Monoclinic ScIn4Al3N8 from first principles

ScIn4Al3N8 was derived from ScGa4Al3N8 (Pm; itself made from GaN by substitution) by replacing Ga by In.

How was it computed?
r2SCAN: meta-GGA DFT (VASP), gave the structure
HSEsol: hybrid DFT (VASP), at the r2SCAN geometry
PBEsol: plane-wave DFT (VASP), relaxed for itself

Computing times, on virtual CPUs of a shared Intel Xeon server
Method | k-points | One run
r2SCAN (VASP) | 5×9×3 | 3.6 min on 4 CPUs
PBEsol (VASP) | 5×9×3 | 4.7 min on 2 CPUs
mBJ (VASP) | 5×9×3 | 9.1 min on 2 CPUs
HSEsol (VASP) | 3×5×2 | 6.2 min on 16 CPUs
One run is the wall time to compute the 16-atom cell from scratch, at fixed geometry with those k-points, plus any analysis of its bands, orbitals and charges, which differs between methods.

Where are the atoms?
Monoclinic, Pm (No. 6), with a = 5.836 Å, b = 3.362 Å, c = 10.960 Å, β = 90.2°
N 1b (0.179, 1/2, 0.4357), 1b (0.836, 1/2, 0.1676), 1b (0.165, 1/2, 0.9384), 1b (0.863, 1/2, 0.6994), 1a (0.655, 0, 0.4363), 1a (0.331, 0, 0.1622), 1a (0.667, 0, 0.9553), 1a (0.305, 0, 0.7064)
Al 1b (0.165, 1/2, 0.7625), 1b (0.835, 1/2, 0.9971), 1a (0.330, 0, 0.9914)
Sc 1a (0.329, 0, 0.5087)
In 1b (0.170, 1/2, 0.2391), 1b (0.838, 1/2, 0.5031), 1a (0.665, 0, 0.2374), 1a (0.666, 0, 0.7594)

What is known of its stability?
At 0 K, the machine-learned potential PET-OMAD-S+D3(BJ) finds no imaginary vibration in a supercell of 32 atoms.

What does the calculation predict?
Method | Band gap (eV) | Formation energy (eV/atom) | Volume per atom (Å³) | Harmonic-mean electron mass (m_e)
r2SCAN | 1.43 | −0.829 | 13.44 | 0.207
HSEsol | 2.07 | n/a | n/a | n/a
PBEsol | 1.01 | −0.710 | 13.36 | 0.180

In r2SCAN the gap is direct; the valence edge is mainly N p; the conduction edge is mainly N s and In s.